Relaxed structures: SrPbTi2O6

Biaxial strain was applied to SrPbTi2O6 in the (001) plane. Positive strain is tensile. The atoms and the rest of the lattice relaxed, so that the only stress is the imposed one.

SrPbTi2O6 (P4/mmm), unstable to distortion according to a learned potential, relaxed in PBEsol (our DFT code):
{"group": "P4/mmm", "cell": {"a": 3.904, "c": 7.815}, "sites": [["O", "1a", 0, 0, 0], ["O", "1b", 0, 0, 0.5], ["O", "4i", 0, 0.5, 0.2447], ["Pb", "1d", 0.5, 0.5, 0.5], ["Sr", "1c", 0.5, 0.5, 0], ["Ti", "2g", 0, 0, 0.2482]]}

SrPbTi2O6 (P4/mmm), +0.75% biaxial strain in the (001) plane, relaxed in PBEsol (our DFT code):
{"group": "P4/mmm", "cell": {"a": 3.933, "c": 7.776}, "sites": [["O", "1a", 0, 0, 0], ["O", "1b", 0, 0, 0.5], ["O", "4i", 0, 0.5, 0.2449], ["Pb", "1d", 0.5, 0.5, 0.5], ["Sr", "1c", 0.5, 0.5, 0], ["Ti", "2g", 0, 0, 0.2484]]}

SrPbTi2O6 (P4/mmm), +0.75% biaxial strain in the (001) plane, relaxed in PBE (VASP):
{"group": "P4/mmm", "cell": {"a": 3.984, "c": 7.873}, "sites": [["O", "1a", 0, 0, 0], ["O", "1b", 0, 0, 0.5], ["O", "4i", 0, 0.5, 0.2451], ["Pb", "1d", 0.5, 0.5, 0.5], ["Sr", "1c", 0.5, 0.5, 0], ["Ti", "2g", 0, 0, 0.2484]]}

SrPbTi2O6 (P4/mmm), +1.5% biaxial strain in the (001) plane, relaxed in PBEsol (our DFT code):
{"group": "P4/mmm", "cell": {"a": 3.963, "c": 7.738}, "sites": [["O", "1a", 0, 0, 0], ["O", "1b", 0, 0, 0.5], ["O", "4i", 0, 0.5, 0.2451], ["Pb", "1d", 0.5, 0.5, 0.5], ["Sr", "1c", 0.5, 0.5, 0], ["Ti", "2g", 0, 0, 0.2486]]}

SrPbTi2O6 (P4/mmm), +1.5% biaxial strain in the (001) plane, relaxed in PBE (VASP):
{"group": "P4/mmm", "cell": {"a": 4.013, "c": 7.832}, "sites": [["O", "1a", 0, 0, 0], ["O", "1b", 0, 0, 0.5], ["O", "4i", 0, 0.5, 0.2453], ["Pb", "1d", 0.5, 0.5, 0.5], ["Sr", "1c", 0.5, 0.5, 0], ["Ti", "2g", 0, 0, 0.2487]]}

SrPbTi2O6 (P4/mmm), +2.25% biaxial strain in the (001) plane, relaxed in PBEsol (our DFT code):
{"group": "P4/mmm", "cell": {"a": 3.992, "c": 7.702}, "sites": [["O", "1a", 0, 0, 0], ["O", "1b", 0, 0, 0.5], ["O", "4i", 0, 0.5, 0.2453], ["Pb", "1d", 0.5, 0.5, 0.5], ["Sr", "1c", 0.5, 0.5, 0], ["Ti", "2g", 0, 0, 0.2488]]}

SrPbTi2O6 (P4/mmm), +2.25% biaxial strain in the (001) plane, relaxed in PBE (VASP):
{"group": "P4/mmm", "cell": {"a": 4.043, "c": 7.795}, "sites": [["O", "1a", 0, 0, 0], ["O", "1b", 0, 0, 0.5], ["O", "4i", 0, 0.5, 0.2455], ["Pb", "1d", 0.5, 0.5, 0.5], ["Sr", "1c", 0.5, 0.5, 0], ["Ti", "2g", 0, 0, 0.2489]]}

SrPbTi2O6 (P4/mmm), +2.25% biaxial strain in the (001) plane, other dimensions held, relaxed in PBEsol (our DFT code):
{"group": "P4/mmm", "cell": {"a": 3.992, "c": 7.815}, "sites": [["O", "1a", 0, 0, 0], ["O", "1b", 0, 0, 0.5], ["O", "4i", 0, 0.5, 0.2452], ["Pb", "1d", 0.5, 0.5, 0.5], ["Sr", "1c", 0.5, 0.5, 0], ["Ti", "2g", 0, 0, 0.2485]]}

SrPbTi2O6 (P4/mmm), +2.25% biaxial strain in the (001) plane, other dimensions held, relaxed in PBE (VASP):
{"group": "P4/mmm", "cell": {"a": 4.043, "c": 7.915}, "sites": [["O", "1a", 0, 0, 0], ["O", "1b", 0, 0, 0.5], ["O", "4i", 0, 0.5, 0.2453], ["Pb", "1d", 0.5, 0.5, 0.5], ["Sr", "1c", 0.5, 0.5, 0], ["Ti", "2g", 0, 0, 0.2486]]}
